Relaxed structures: Hf3Si2

Biaxial strain was applied to Hf3Si2 in the (110) plane. Positive strain is tensile. The atoms and the rest of the lattice relaxed, so that the only stress is the imposed one.

Hf3Si2 (P4/mbm), relaxed in AM05 (VASP):
{"group": "P4/mbm", "cell": {"a": 6.977, "c": 3.592}, "sites": [["Hf", "2a", 0, 0, 0], ["Hf", "4h", 0.1739, 0.6739, 0.5], ["Si", "4g", 0.1237, 0.3763, 0]]}

Hf3Si2 (P4/mbm), relaxed in OFR2 (VASP):
{"group": "P4/mbm", "cell": {"a": 6.967, "c": 3.633}, "sites": [["Hf", "2a", 0, 0, 0], ["Hf", "4h", 0.1734, 0.6734, 0.5], ["Si", "4g", 0.1239, 0.3761, 0]]}

Hf3Si2 (P4/mbm), relaxed in HSE03 (our DFT code):
{"group": "P4/mbm", "cell": {"a": 7.009, "c": 3.681}, "sites": [["Hf", "2a", 0, 0, 0], ["Hf", "4h", 0.1729, 0.6729, 0.5], ["Si", "4g", 0.1241, 0.3759, 0]]}

Hf3Si2 (P4/mbm), -1% biaxial strain in the (110) plane, relaxed in r2SCAN (our DFT code):
{"group": "Cmmm", "cell": {"a": 9.799, "b": 9.964, "c": 3.625}, "sites": [["Hf", "4e", 0.25, 0.25, 0], ["Hf", "4h", 0.1733, 0, 0.5], ["Hf", "4j", 0, 0.3264, 0.5], ["Si", "4g", 0.1236, 0.5, 0], ["Si", "4i", 0, 0.1234, 0]]}

Hf3Si2 (P4/mbm), -1% biaxial strain in the (110) plane, relaxed in PBEsol (our DFT code):
{"group": "Cmmm", "cell": {"a": 9.771, "b": 9.941, "c": 3.57}, "sites": [["Hf", "4e", 0.25, 0.25, 0], ["Hf", "4h", 0.1737, 0, 0.5], ["Hf", "4j", 0, 0.3258, 0.5], ["Si", "4g", 0.1238, 0.5, 0], ["Si", "4i", 0, 0.1236, 0]]}

Hf3Si2 (P4/mbm), -1% biaxial strain in the (110) plane, relaxed in AM05 (VASP):
{"group": "Cmmm", "cell": {"a": 9.768, "b": 9.938, "c": 3.556}, "sites": [["Hf", "4e", 0.25, 0.25, 0], ["Hf", "4h", 0.1738, 0, 0.5], ["Hf", "4j", 0, 0.3258, 0.5], ["Si", "4g", 0.1236, 0.5, 0], ["Si", "4i", 0, 0.1234, 0]]}

Hf3Si2 (P4/mbm), -1% biaxial strain in the (110) plane, relaxed in OFR2 (VASP):
{"group": "Cmmm", "cell": {"a": 9.752, "b": 9.922, "c": 3.598}, "sites": [["Hf", "4e", 0.25, 0.25, 0], ["Hf", "4h", 0.1734, 0, 0.5], ["Hf", "4j", 0, 0.3263, 0.5], ["Si", "4g", 0.1239, 0.5, 0], ["Si", "4i", 0, 0.1236, 0]]}

Hf3Si2 (P4/mbm), -1% biaxial strain in the (110) plane, relaxed in HSE06 (our DFT code):
{"group": "Cmmm", "cell": {"a": 9.808, "b": 9.97, "c": 3.644}, "sites": [["Hf", "4e", 0.25, 0.25, 0], ["Hf", "4h", 0.1729, 0, 0.5], ["Hf", "4j", 0, 0.3269, 0.5], ["Si", "4g", 0.1241, 0.5, 0], ["Si", "4i", 0, 0.1239, 0]]}

Hf3Si2 (P4/mbm), -1% biaxial strain in the (110) plane, relaxed in HSE03 (our DFT code):
{"group": "Cmmm", "cell": {"a": 9.814, "b": 9.976, "c": 3.644}, "sites": [["Hf", "4e", 0.25, 0.25, 0], ["Hf", "4h", 0.173, 0, 0.5], ["Hf", "4j", 0, 0.3268, 0.5], ["Si", "4g", 0.124, 0.5, 0], ["Si", "4i", 0, 0.1238, 0]]}

Hf3Si2 (P4/mbm), -2% biaxial strain in the (110) plane, relaxed in r2SCAN (our DFT code):
{"group": "Cmmm", "cell": {"a": 9.7, "b": 10.036, "c": 3.588}, "sites": [["Hf", "4e", 0.25, 0.25, 0], ["Hf", "4h", 0.1733, 0, 0.5], ["Hf", "4j", 0, 0.326, 0.5], ["Si", "4g", 0.1236, 0.5, 0], ["Si", "4i", 0, 0.1233, 0]]}

Hf3Si2 (P4/mbm), -2% biaxial strain in the (110) plane, relaxed in PBEsol (our DFT code):
{"group": "Cmmm", "cell": {"a": 9.672, "b": 10.013, "c": 3.534}, "sites": [["Hf", "4e", 0.25, 0.25, 0], ["Hf", "4h", 0.1736, 0, 0.5], ["Hf", "4j", 0, 0.3255, 0.5], ["Si", "4g", 0.1237, 0.5, 0], ["Si", "4i", 0, 0.1234, 0]]}

Hf3Si2 (P4/mbm), -2% biaxial strain in the (110) plane, relaxed in AM05 (VASP):
{"group": "Cmmm", "cell": {"a": 9.669, "b": 10.008, "c": 3.521}, "sites": [["Hf", "4e", 0.25, 0.25, 0], ["Hf", "4h", 0.1737, 0, 0.5], ["Hf", "4j", 0, 0.3255, 0.5], ["Si", "4g", 0.1235, 0.5, 0], ["Si", "4i", 0, 0.1232, 0]]}

Hf3Si2 (P4/mbm), -2% biaxial strain in the (110) plane, relaxed in OFR2 (VASP):
{"group": "Cmmm", "cell": {"a": 9.654, "b": 9.999, "c": 3.562}, "sites": [["Hf", "4e", 0.25, 0.25, 0], ["Hf", "4h", 0.1733, 0, 0.5], ["Hf", "4j", 0, 0.3259, 0.5], ["Si", "4g", 0.1239, 0.5, 0], ["Si", "4i", 0, 0.1235, 0]]}

Hf3Si2 (P4/mbm), -2% biaxial strain in the (110) plane, relaxed in HSE06 (our DFT code):
{"group": "Cmmm", "cell": {"a": 9.709, "b": 10.039, "c": 3.607}, "sites": [["Hf", "4e", 0.25, 0.25, 0], ["Hf", "4h", 0.1729, 0, 0.5], ["Hf", "4j", 0, 0.3265, 0.5], ["Si", "4g", 0.1241, 0.5, 0], ["Si", "4i", 0, 0.1238, 0]]}

Hf3Si2 (P4/mbm), -2% biaxial strain in the (110) plane, relaxed in HSE03 (our DFT code):
{"group": "Cmmm", "cell": {"a": 9.715, "b": 10.045, "c": 3.607}, "sites": [["Hf", "4e", 0.25, 0.25, 0], ["Hf", "4h", 0.173, 0, 0.5], ["Hf", "4j", 0, 0.3264, 0.5], ["Si", "4g", 0.124, 0.5, 0], ["Si", "4i", 0, 0.1237, 0]]}

Hf3Si2 (P4/mbm), -3% biaxial strain in the (110) plane, relaxed in r2SCAN (our DFT code):
{"group": "Cmmm", "cell": {"a": 9.601, "b": 10.112, "c": 3.551}, "sites": [["Hf", "4e", 0.25, 0.25, 0], ["Hf", "4h", 0.1733, 0, 0.5], ["Hf", "4j", 0, 0.3257, 0.5], ["Si", "4g", 0.1236, 0.5, 0], ["Si", "4i", 0, 0.1232, 0]]}

Hf3Si2 (P4/mbm), -3% biaxial strain in the (110) plane, relaxed in PBEsol (our DFT code):
{"group": "Cmmm", "cell": {"a": 9.573, "b": 10.086, "c": 3.498}, "sites": [["Hf", "4e", 0.25, 0.25, 0], ["Hf", "4h", 0.1735, 0, 0.5], ["Hf", "4j", 0, 0.3253, 0.5], ["Si", "4g", 0.1236, 0.5, 0], ["Si", "4i", 0, 0.1232, 0]]}

Hf3Si2 (P4/mbm), -3% biaxial strain in the (110) plane, relaxed in AM05 (VASP):
{"group": "Cmmm", "cell": {"a": 9.57, "b": 10.078, "c": 3.485}, "sites": [["Hf", "4e", 0.25, 0.25, 0], ["Hf", "4h", 0.1735, 0, 0.5], ["Hf", "4j", 0, 0.3252, 0.5], ["Si", "4g", 0.1234, 0.5, 0], ["Si", "4i", 0, 0.123, 0]]}

Hf3Si2 (P4/mbm), -3% biaxial strain in the (110) plane, relaxed in OFR2 (VASP):
{"group": "Cmmm", "cell": {"a": 9.555, "b": 10.076, "c": 3.525}, "sites": [["Hf", "4e", 0.25, 0.25, 0], ["Hf", "4h", 0.1732, 0, 0.5], ["Hf", "4j", 0, 0.3256, 0.5], ["Si", "4g", 0.1238, 0.5, 0], ["Si", "4i", 0, 0.1234, 0]]}

Hf3Si2 (P4/mbm), -3% biaxial strain in the (110) plane, relaxed in HSE06 (our DFT code):
{"group": "Cmmm", "cell": {"a": 9.61, "b": 10.117, "c": 3.57}, "sites": [["Hf", "4e", 0.25, 0.25, 0], ["Hf", "4h", 0.1728, 0, 0.5], ["Hf", "4j", 0, 0.3262, 0.5], ["Si", "4g", 0.1241, 0.5, 0], ["Si", "4i", 0, 0.1238, 0]]}

Hf3Si2 (P4/mbm), -3% biaxial strain in the (110) plane, relaxed in HSE03 (our DFT code):
{"group": "Cmmm", "cell": {"a": 9.615, "b": 10.123, "c": 3.57}, "sites": [["Hf", "4e", 0.25, 0.25, 0], ["Hf", "4h", 0.1729, 0, 0.5], ["Hf", "4j", 0, 0.3261, 0.5], ["Si", "4g", 0.124, 0.5, 0], ["Si", "4i", 0, 0.1237, 0]]}

Hf3Si2 (P4/mbm), -3% biaxial strain in the (110) plane, other dimensions held, relaxed in r2SCAN (our DFT code):
{"group": "Cmmm", "cell": {"a": 9.601, "b": 9.898, "c": 3.551}, "sites": [["Hf", "4e", 0.25, 0.25, 0], ["Hf", "4h", 0.1738, 0, 0.5], ["Hf", "4j", 0, 0.3256, 0.5], ["Si", "4g", 0.1234, 0.5, 0], ["Si", "4i", 0, 0.1229, 0]]}

Hf3Si2 (P4/mbm), -3% biaxial strain in the (110) plane, other dimensions held, relaxed in PBEsol (our DFT code):
{"group": "Cmmm", "cell": {"a": 9.573, "b": 9.869, "c": 3.498}, "sites": [["Hf", "4e", 0.25, 0.25, 0], ["Hf", "4h", 0.1741, 0, 0.5], ["Hf", "4j", 0, 0.3251, 0.5], ["Si", "4g", 0.1235, 0.5, 0], ["Si", "4i", 0, 0.1231, 0]]}

Hf3Si2 (P4/mbm), -3% biaxial strain in the (110) plane, other dimensions held, relaxed in AM05 (VASP):
{"group": "Cmmm", "cell": {"a": 9.57, "b": 9.866, "c": 3.485}, "sites": [["Hf", "4e", 0.25, 0.25, 0], ["Hf", "4h", 0.1741, 0, 0.5], ["Hf", "4j", 0, 0.3251, 0.5], ["Si", "4g", 0.1233, 0.5, 0], ["Si", "4i", 0, 0.1229, 0]]}

Hf3Si2 (P4/mbm), -3% biaxial strain in the (110) plane, other dimensions held, relaxed in OFR2 (VASP):
{"group": "Cmmm", "cell": {"a": 9.555, "b": 9.851, "c": 3.525}, "sites": [["Hf", "4e", 0.25, 0.25, 0], ["Hf", "4h", 0.1737, 0, 0.5], ["Hf", "4j", 0, 0.3255, 0.5], ["Si", "4g", 0.1236, 0.5, 0], ["Si", "4i", 0, 0.1232, 0]]}

Hf3Si2 (P4/mbm), -3% biaxial strain in the (110) plane, other dimensions held, relaxed in HSE06 (our DFT code):
{"group": "Cmmm", "cell": {"a": 9.61, "b": 9.907, "c": 3.57}, "sites": [["Hf", "4e", 0.25, 0.25, 0], ["Hf", "4h", 0.1734, 0, 0.5], ["Hf", "4j", 0, 0.3261, 0.5], ["Si", "4g", 0.1239, 0.5, 0], ["Si", "4i", 0, 0.1234, 0]]}

Hf3Si2 (P4/mbm), -3% biaxial strain in the (110) plane, other dimensions held, relaxed in HSE03 (our DFT code):
{"group": "Cmmm", "cell": {"a": 9.615, "b": 9.913, "c": 3.57}, "sites": [["Hf", "4e", 0.25, 0.25, 0], ["Hf", "4h", 0.1735, 0, 0.5], ["Hf", "4j", 0, 0.326, 0.5], ["Si", "4g", 0.1238, 0.5, 0], ["Si", "4i", 0, 0.1233, 0]]}
